Computed properties of Ba3CaSe4 (Cmmm)

Ba3CaSe4 was modelled from Ba3CaTe4 (Cmmm) by replacing Te by Se.

How was it computed?
Our DFT code relaxed the cell in r2SCAN, with our DFT code's soft PAW datasets, plane waves to 500 eV, Gaussian smearing of 0.02 eV. That geometry also served for the hybrid HSE06 (VASP).

Computing times, on virtual CPUs of a shared AMD EPYC server
Method | k-points | One run
r2SCAN (our DFT code) | 3×3×5 | 34 s on 1 CPU
GLLB-SC (GPAW) | 3×3×5 | not given
mBEEF (VASP) | 3×3×5 | not given
HSE06 (VASP) | 2×2×3 | not given
DD-RSH-CAM+SOC (our DFT code) | 2×2×3 | 5.3 min on 2 CPUs
One run is the wall time to compute the 8-atom cell from scratch, at fixed geometry with those k-points, plus any analysis of its bands, orbitals and charges, which differs between methods. One run of DD-RSH-CAM+SOC (our DFT code) leaves out the run for its permittivity.

For the thermal conductivity, force constants were fitted to randomly displaced supercells, with k-meshes of their own, for the phonons' Boltzmann equation with three-phonon, four-phonon and isotope scattering. The crystal is perfect, ordered and at its 0 K volume, and conduction and scattering by electrons are left out. With r2SCAN or PBEsol, half of about 90 measured crystals came within a fifth and nine in ten within a factor of 2, not counting the softest and most anharmonic, for which no value is given. Heat that tunnels between modes is added, by Wigner's formula. A random alloy can conduct several times less than an ordered one, and tens of times less if its masses differ widely. A learned potential lacks long-range dipole forces, and is typically 10 to 25% from DFT.

Where are the atoms?
{"space_group": "Cmmm (No. 65)", "abc_angstrom": [9.176, 12.964, 4.586], "angles": [90, 90, 90], "sites": [["Ca", "2b", 0, 0.5, 0], ["Se", "4h", 0.2665, 0, 0.5], ["Se", "4i", 0, 0.2591, 0], ["Ba", "2a", 0, 0, 0], ["Ba", "4f", 0.25, 0.25, 0.5]]}

What does the calculation predict?
Method | Band gap (eV) | Formation energy (eV/atom) | Volume per atom (Å³) | Mean lattice thermal conductivity at 300 K (W/(m K))
r2SCAN | 2.31 | −2.325 | 34.10 | 3.01
HSE06 | 2.79 | n/a | n/a | n/a

In r2SCAN the gap is nearly direct; the valence edge is mainly Se p; the conduction edge is mainly Ba d. GLLB-SC in the program GPAW disagrees on the band gap, giving 3.92 eV.

What is known of its stability?
At 0 K, r2SCAN finds no imaginary vibration at the zone centre.